Orthorhombic Zr2Co2Li from first principles

This crystal was derived from Zr2Co2Cu (Immm) by replacing Cu by Li.

Method
Structure relaxed by r2SCAN in the program VASP. Also run on that structure: RPA@r2SCAN (VASP). Relaxed separately: PBEsol (VASP) and the machine-learned potential PET-OMat-S.

Computing times, on virtual CPUs of a shared Intel Xeon server
Method | k-points | One run
r2SCAN (VASP) | 11×11×11 | not given
r2SCAN (GPAW) | 11×11×11 | 4.3 min on 8 CPUs
PBEsol (VASP) | 11×11×11 | not given
RPA@r2SCAN (VASP) | n/a | not given
PET-OMat-S | n/a | under 1 s on 1 CPU
PBEsol+DMFT (w2dynamics) | 10×10×10 | not given
One run is the wall time to compute the 5-atom cell from scratch, at fixed geometry with those k-points, plus any analysis of its bands, orbitals and charges, which differs between methods. The RPA's time for a cell covers about twenty starts of its program, on the primitive cell and several k-meshes, which count as one run. DMFT's k-points and times are for primitive cells, which can have fewer atoms, and one run covers its bands and all the iterations of its loop.

The properties listed below are for a state with no moment on Co. The RPA's numerical error is about 5 meV per atom in a crystal with a clear gap and 15 in one without, or at times three times that, so it doesn't resolve smaller differences. Its formation energies count from magnetic elements whose own energies can be 0.1 to 0.2 eV per atom off. The density of states is a broadened average over interpolated bands, and can be 20% or more from the value at the Fermi level itself. A review of the runs doubts the density of states from r2SCAN (VASP), as the average over energy may be far from the value at the Fermi level itself, and can even change the other way.

Structure
{"space_group": "Immm (No. 71)", "abc_angstrom": [4.078, 5.265, 7.257], "angles": [90, 90, 90], "sites": [["Co", "4g", 0, 0.2859, 0], ["Li", "2b", 0.5, 0, 0], ["Zr", "4i", 0, 0, 0.2871]]}

Properties
Property | Method and value
Formation energy (eV/atom) | r2SCAN gives −0.061, PBEsol gives −0.175, RPA@r2SCAN gives −0.077, PET-OMat-S gives −0.174
Volume per atom (Å³) | r2SCAN gives 15.58, PBEsol gives 15.13, PET-OMat-S gives 15.71
Bulk modulus (GPa) | PET-OMat-S gives 108
Density of states at E_F (states/eV per atom) | r2SCAN gives 0.77, PBEsol gives 0.78

It has no band gap in r2SCAN, and the states at the Fermi level are mainly Co d and Zr d. Dynamical mean-field theory (PBEsol+DMFT in w2dynamics; U = 7.3 eV and J = 0.88 eV on Co d) describes the paramagnet at 600 K. Such results depend on U and J. The paramagnet is a Fermi liquid. It has a mass enhancement of 1.2 and no large unscreened d moment.

Stability
At 0 K, PET-OMat-S finds no imaginary vibration in a supercell of 40 atoms.